TaCrAlC (P63mc)

This crystal was modelled from TiCrAlC (P63mc; itself made from Ti2AlC by substitution) by replacing Ti by Ta.

We optimised the atoms and lattice with plane-wave PBE in VASP, keeping the symmetry. For comparison we relaxed it with the machine-learned potential PET-OMat-S.

Computing times, on virtual CPUs of a shared server
Method | k-points | One run
PBE (VASP) | 16×16×3 | not given
r2SCAN (GPAW) | 16×16×3 | 3.4 min on 4 CPUs
PET-OMat-S | n/a | under 1 s on 1 CPU
One run is the wall time to compute the 8-atom cell from scratch, at fixed geometry with those k-points, plus any analysis of its bands, orbitals and charges, which differs between methods.

The density of states is a broadened average over interpolated bands, and can be 20% or more from the value at the Fermi level itself. The properties listed below are for a state with no moment on Cr. The formation energy's elemental references include diamond-cubic C.

Formation energy (eV/atom): PBE gives −0.333, PET-OMat-S gives −0.325
Volume per atom (Å³): PBE gives 12.89, PET-OMat-S gives 13.04
Bulk modulus (GPa): PET-OMat-S gives 159
Density of states at E_F (states/eV per atom): PBE gives 0.57

It has no band gap in PBE, and the states at the Fermi level are mainly Cr d and Ta d.

At 0 K, PET-OMat-S finds no imaginary vibration in a supercell of 32 atoms.

The crystal is hexagonal (P63mc). Its primitive cell in extended XYZ format, in Å:
8
Lattice="1.5005 -2.599 0 -3.0011 0 0 0 0 -13.2219" pbc="T T T"
C 0 0 -0.164
C 0 0 -6.775
Al -1.501 -0.866 -3.162
Al 0 -1.733 -9.773
Ta -1.501 -0.866 -12.069
Ta 0 -1.733 -5.458
Cr 0 -1.733 -1.133
Cr -1.501 -0.866 -7.744